Relaxed structures: Li3Cl2Br

The amount of Se in Li3Cl2Br was varied, by putting it in place of one Br atom (site 1 of 2) in cells of 48 and 24 atoms. In each cell the atoms and the lattice relaxed.

Se substituting for Br (site 1 of 2) in Li3Cl2Br (P3m1), 12.5% Se, spin-polarized, relaxed in PBE (GPAW):
{"group": "P3m1", "cell": {"a": 7.998, "c": 19.566}, "sites": [["Br", "1a", 0, 0, 0.3291], ["Br", "3d", 0.0006, 0.5003, 0.6701], ["Br", "3d", 0.5006, 0.0011, 0.3283], ["Cl", "1a", 0, 0, 0.0011], ["Cl", "1c", "2/3", "1/3", 0.1605], ["Cl", "1c", "2/3", "1/3", 0.5006], ["Cl", "1c", "2/3", "1/3", 0.8414], ["Cl", "3d", 0.1665, 0.3331, 0.1605], ["Cl", "3d", 0.1673, 0.3345, 0.8432], ["Cl", "3d", 0.1684, 0.3368, 0.4983], ["Cl", "3d", 0.5002, 0.0004, 0.0017], ["Li", "1a", 0, 0, 0.1975], ["Li", "1a", 0, 0, 0.5326], ["Li", "1a", 0, 0, 0.8787], ["Li", "1c", "2/3", "1/3", 0.0388], ["Li", "1c", "2/3", "1/3", 0.3784], ["Li", "1c", "2/3", "1/3", 0.7191], ["Li", "3d", 0.0011, 0.5005, 0.5365], ["Li", "3d", 0.1661, 0.3322, 0.7223], ["Li", "3d", 0.1664, 0.3329, 0.0384], ["Li", "3d", 0.1674, 0.3349, 0.3769], ["Li", "3d", 0.5, 0.0001, 0.1969], ["Li", "3d", 0.5005, 0.0011, 0.8799], ["Se", "1a", 0, 0, 0.6627]]}

Se substituting for Br (site 1 of 2) in Li3Cl2Br (P3m1), 25% Se, spin-polarized, relaxed in PBE (GPAW):
24
Lattice="1.9766 -3.4235 0 -3.9531 0 0 0 0 -39.7504" pbc="T T T"
Cl -1.977 -1.141 -39.683
Li -1.977 -1.141 -37.3
Cl 0 -2.282 -36.533
Li 0 -2.282 -34.157
Br -1.977 -1.141 -33.159
Li -1.977 -1.141 -30.598
Cl 0 -2.282 -29.836
Li 0 -2.282 -27.463
Br -1.977 -1.141 -26.466
Li -1.977 -1.141 -23.907
Cl 0 -2.282 -23.147
Li 0 -2.282 -20.769
Cl -1.977 -1.141 -20.004
Li -1.977 -1.141 -17.626
Cl 0 -2.282 -16.867
Li 0 -2.282 -14.513
Se -1.977 -1.141 -13.172
Li -1.977 -1.141 -10.537
Cl 0 -2.282 -9.776
Li 0 -2.282 -7.402
Br -1.977 -1.141 -6.404
Li -1.977 -1.141 -3.843
Cl 0 -2.282 -3.081
Li 0 -2.282 -0.699
